Crystal record: Cd2Be5Te7 (R3m)

This crystal was modelled from Cd2Zn5Te7 (R3m; itself made from ZnTe by substitution) by replacing Zn by Be.

r2SCAN: meta-GGA DFT, gave the structure
HSE06: hybrid DFT, at the r2SCAN geometry
PBEsol: plane-wave DFT, relaxed for itself
MACE-MPA-0: machine-learned potential, relaxed for itself

Computing times, on virtual CPUs of a shared Intel Xeon server
Method | k-points | One run
r2SCAN | 7×7×7 | 5 min on 2 CPUs
PBEsol | 7×7×7 | 4.7 min on 1 CPU
HSE06 | 4×4×4 | 78 s on 6 CPUs
MACE-MPA-0 | n/a | under 1 s on 1 CPU
One run is the wall time to compute the 14-atom cell from scratch, at fixed geometry with those k-points, plus any analysis of its bands, orbitals and charges, which differs between methods.

Spin-orbit coupling is left out of the properties listed below, though the crystal holds Te.

Property | r2SCAN | HSE06 | PBEsol | MACE-MPA-0
Band gap (eV) | 1.73 | 2.07 | 1.20 | n/a
Formation energy (eV/atom) | −0.419 | n/a | −0.290 | −0.337
Volume per atom (Å³) | 25.96 | n/a | 25.19 | 26.36
Bulk modulus (GPa) | n/a | n/a | n/a | 54
Harmonic-mean electron mass (m_e) | 0.398 | n/a | 0.381 | n/a
Harmonic-mean hole mass (m_e) | 0.41 | n/a | 0.37 | n/a

In r2SCAN the gap is indirect; the valence edge is mainly Te p.

At 0 K, MACE-MPA-0 finds no imaginary vibration in a supercell of 56 atoms.

data_Cd2Be5Te7
_symmetry_space_group_name_H-M 'R3m'
_symmetry_Int_Tables_number 160
_cell_length_a 4.156
_cell_length_b 4.156
_cell_length_c 72.889
_cell_angle_alpha 90
_cell_angle_beta 90
_cell_angle_gamma 120
loop_
_atom_site_label
_atom_site_fract_x
_atom_site_fract_y
_atom_site_fract_z
Be1 0 0 0.3606
Be2 0 0 0.0713
Be3 0 0 0.7822
Be4 0 0 0.216
Be5 0 0 0.9268
Cd1 0 0 0.4977
Cd2 0 0 0.6423
Te1 0 0 0.0378
Te2 0 0 0.7487
Te3 0 0 0.4594
Te4 0 0 0.1827
Te5 0 0 0.8932
Te6 0 0 0.604
Te7 0 0 0.3273

Be has 4 Te at 2.43 to 2.52 Å; Cd has 4 Te at 2.75 to 2.79 Å.